Relaxed structures: Ac2ZnPb

In Ac2ZnPb, one Ac atom in 16 was replaced by Sr or La. All runs used one cell of 32 atoms, in which the atoms and the lattice relaxed.

Sr substituting for Ac in Ac2ZnPb (Fm-3m), 1 in 16, relaxed in r2SCAN:
{"group": "F-43m", "cell": {"a": 16.205}, "sites": [["Ac", "4b", 0, 0, 0.5], ["Ac", "4c", 0.25, 0.25, 0.25], ["Ac", "4d", 0.25, 0.25, 0.75], ["Ac", "24f", 0, 0, 0.2464], ["Ac", "24g", 0.0005, 0.25, 0.25], ["Pb", "16e", 0.1241, 0.1241, 0.3759], ["Pb", "16e", 0.1246, 0.1246, 0.8754], ["Sr", "4a", 0, 0, 0], ["Zn", "16e", 0.1248, 0.1248, 0.6248], ["Zn", "16e", 0.1264, 0.1264, 0.1264]]}

Sr substituting for Ac in Ac2ZnPb (Fm-3m), 1 in 16, relaxed in PBEsol:
{"group": "F-43m", "cell": {"a": 15.941}, "sites": [["Ac", "4b", 0, 0, 0.5], ["Ac", "4c", 0.25, 0.25, 0.25], ["Ac", "4d", 0.25, 0.25, 0.75], ["Ac", "24f", 0, 0, 0.2473], ["Ac", "24g", 0.0005, 0.25, 0.25], ["Pb", "16e", 0.1243, 0.1243, 0.3757], ["Pb", "16e", 0.1245, 0.1245, 0.8755], ["Sr", "4a", 0, 0, 0], ["Zn", "16e", 0.1249, 0.1249, 0.6249], ["Zn", "16e", 0.1261, 0.1261, 0.1261]]}

La substituting for Ac in Ac2ZnPb (Fm-3m), 1 in 16, relaxed in r2SCAN:
{"group": "F-43m", "cell": {"a": 16.174}, "sites": [["Ac", "4b", 0, 0, 0.5], ["Ac", "4c", 0.25, 0.25, 0.25], ["Ac", "4d", 0.25, 0.25, 0.75], ["Ac", "24f", 0, 0, 0.2488], ["Ac", "24g", 0.0004, 0.25, 0.75], ["La", "4a", 0, 0, 0], ["Pb", "16e", 0.1237, 0.1237, 0.8763], ["Pb", "16e", 0.1248, 0.1248, 0.3752], ["Zn", "16e", 0.1235, 0.1235, 0.1235], ["Zn", "16e", 0.1252, 0.1252, 0.6252]]}

La substituting for Ac in Ac2ZnPb (Fm-3m), 1 in 16, relaxed in PBEsol:
{"group": "F-43m", "cell": {"a": 15.908}, "sites": [["Ac", "4b", 0, 0, 0.5], ["Ac", "4c", 0.25, 0.25, 0.25], ["Ac", "4d", 0.25, 0.25, 0.75], ["Ac", "24f", 0, 0, 0.2493], ["Ac", "24g", 0.0005, 0.25, 0.75], ["La", "4a", 0, 0, 0], ["Pb", "16e", 0.1236, 0.1236, 0.8764], ["Pb", "16e", 0.1249, 0.1249, 0.3751], ["Zn", "16e", 0.1233, 0.1233, 0.1233], ["Zn", "16e", 0.1251, 0.1251, 0.6251]]}
